Relaxed structures: MgZnBiSbN4

Biaxial strain was applied to MgZnBiSbN4 in the (001) plane. Positive strain is tensile. Indices refer to the conventional cell of the ordered crystal (Pc). The atoms and the rest of the lattice relaxed, so that the only stress is the imposed one.

MgZnBiSbN4 (Pc), relaxed in r2SCAN (VASP):
{"group": "Pc", "cell": {"a": 5.572, "b": 5.838, "c": 9.175, "beta": 127.34}, "sites": [["Bi", "2a", 0.502, 0.3199, 0.4997], ["Mg", "2a", 0.7506, 0.1684, 0.2507], ["N", "2a", 0.0743, 0.3508, 0.5016], ["N", "2a", 0.3477, 0.1509, 0.2173], ["N", "2a", 0.6309, 0.2981, 0.9985], ["N", "2a", 0.9149, 0.1591, 0.7811], ["Sb", "2a", 0.9964, 0.312, 0.0003], ["Zn", "2a", 0.2483, 0.1728, 0.7507]]}

MgZnBiSbN4 (Pc), -1% biaxial strain in the (001) plane, relaxed in r2SCAN (VASP):
{"group": "Pc", "cell": {"a": 5.516, "b": 5.78, "c": 9.232, "beta": 126.61}, "sites": [["Bi", "2a", 0.5031, 0.3132, 0.4999], ["Mg", "2a", 0.7508, 0.1704, 0.2501], ["N", "2a", 0.0777, 0.3483, 0.5016], ["N", "2a", 0.3446, 0.1525, 0.2158], ["N", "2a", 0.6271, 0.301, 0.9983], ["N", "2a", 0.9149, 0.1608, 0.7827], ["Sb", "2a", 0.9972, 0.3115, 0.0003], ["Zn", "2a", 0.2498, 0.1748, 0.7513]]}

MgZnBiSbN4 (Pc), -1% biaxial strain in the (001) plane, relaxed in PBEsol (VASP):
{"group": "Pc", "cell": {"a": 5.512, "b": 5.783, "c": 9.202, "beta": 126.74}, "sites": [["Bi", "2a", 0.5034, 0.3146, 0.4998], ["Mg", "2a", 0.7517, 0.17, 0.2504], ["N", "2a", 0.0786, 0.3466, 0.503], ["N", "2a", 0.3459, 0.1503, 0.2176], ["N", "2a", 0.6248, 0.2995, 0.9973], ["N", "2a", 0.9143, 0.1616, 0.7806], ["Sb", "2a", 0.9972, 0.3119, 0.0005], ["Zn", "2a", 0.2492, 0.1756, 0.7507]]}

MgZnBiSbN4 (Pc), +1% biaxial strain in the (001) plane, relaxed in r2SCAN (VASP):
{"group": "Pc", "cell": {"a": 5.628, "b": 5.897, "c": 9.122, "beta": 128.06}, "sites": [["Bi", "2a", 0.5013, 0.326, 0.4996], ["Mg", "2a", 0.7503, 0.1665, 0.2512], ["N", "2a", 0.0707, 0.353, 0.5015], ["N", "2a", 0.3506, 0.1498, 0.2192], ["N", "2a", 0.6347, 0.2956, 0.9986], ["N", "2a", 0.9144, 0.1581, 0.7794], ["Sb", "2a", 0.9957, 0.3127, 0.0004], ["Zn", "2a", 0.2474, 0.1713, 0.7502]]}

MgZnBiSbN4 (Pc), +1% biaxial strain in the (001) plane, relaxed in PBEsol (VASP):
{"group": "Pc", "cell": {"a": 5.623, "b": 5.899, "c": 9.1, "beta": 128.16}, "sites": [["Bi", "2a", 0.4979, 0.3265, 0.9994], ["Mg", "2a", 0.7522, 0.1662, 0.7514], ["N", "2a", 0.0902, 0.147, 0.7206], ["N", "2a", 0.3631, 0.2957, 0.4977], ["N", "2a", 0.6412, 0.1587, 0.2776], ["N", "2a", 0.9321, 0.3518, 0.0027], ["Sb", "2a", 0.0053, 0.313, 0.5005], ["Zn", "2a", 0.2528, 0.1732, 0.2501]]}

MgZnBiSbN4 (Pc), +2% biaxial strain in the (001) plane, relaxed in r2SCAN (VASP):
{"group": "Pc", "cell": {"a": 5.684, "b": 5.955, "c": 9.08, "beta": 128.75}, "sites": [["Bi", "2a", 0.4977, 0.3309, 0.9994], ["Mg", "2a", 0.7532, 0.1649, 0.7516], ["N", "2a", 0.089, 0.1487, 0.721], ["N", "2a", 0.3592, 0.2944, 0.4988], ["N", "2a", 0.6418, 0.1574, 0.2776], ["N", "2a", 0.9355, 0.3551, 0.0014], ["Sb", "2a", 0.0056, 0.3135, 0.5004], ["Zn", "2a", 0.2528, 0.1709, 0.2498]]}

MgZnBiSbN4 (Pc), +2% biaxial strain in the (001) plane, relaxed in PBEsol (VASP):
{"group": "Pc", "cell": {"a": 5.679, "b": 5.958, "c": 9.055, "beta": 128.8}, "sites": [["Bi", "2a", 0.4981, 0.3314, 0.9992], ["Mg", "2a", 0.7535, 0.1645, 0.7518], ["N", "2a", 0.0915, 0.1461, 0.7224], ["N", "2a", 0.3598, 0.2948, 0.4979], ["N", "2a", 0.6388, 0.158, 0.2759], ["N", "2a", 0.9342, 0.354, 0.0026], ["Sb", "2a", 0.0058, 0.3138, 0.5005], ["Zn", "2a", 0.2531, 0.1721, 0.2498]]}

MgZnBiSbN4 (Pc), +2% biaxial strain in the (001) plane, other dimensions held, relaxed in r2SCAN (VASP):
{"group": "Pc", "cell": {"a": 5.684, "b": 5.955, "c": 9.243, "beta": 127.89}, "sites": [["Bi", "2a", 0.5016, 0.327, 0.4997], ["Mg", "2a", 0.7492, 0.166, 0.2507], ["N", "2a", 0.075, 0.3545, 0.5015], ["N", "2a", 0.3473, 0.1511, 0.2182], ["N", "2a", 0.6353, 0.2972, 0.9984], ["N", "2a", 0.9135, 0.1595, 0.7802], ["Sb", "2a", 0.9961, 0.3129, 0.0003], ["Zn", "2a", 0.2472, 0.1706, 0.7509]]}

MgZnBiSbN4 (Pc), +2% biaxial strain in the (001) plane, other dimensions held, relaxed in PBEsol (VASP):
{"group": "Pc", "cell": {"a": 5.679, "b": 5.958, "c": 9.217, "beta": 128.01}, "sites": [["Bi", "2a", 0.5014, 0.3278, 0.4996], ["Mg", "2a", 0.7496, 0.1654, 0.2509], ["N", "2a", 0.0771, 0.353, 0.5029], ["N", "2a", 0.348, 0.1488, 0.2199], ["N", "2a", 0.633, 0.2967, 0.9973], ["N", "2a", 0.913, 0.1604, 0.7783], ["Sb", "2a", 0.996, 0.3134, 0.0004], ["Zn", "2a", 0.247, 0.172, 0.7506]]}
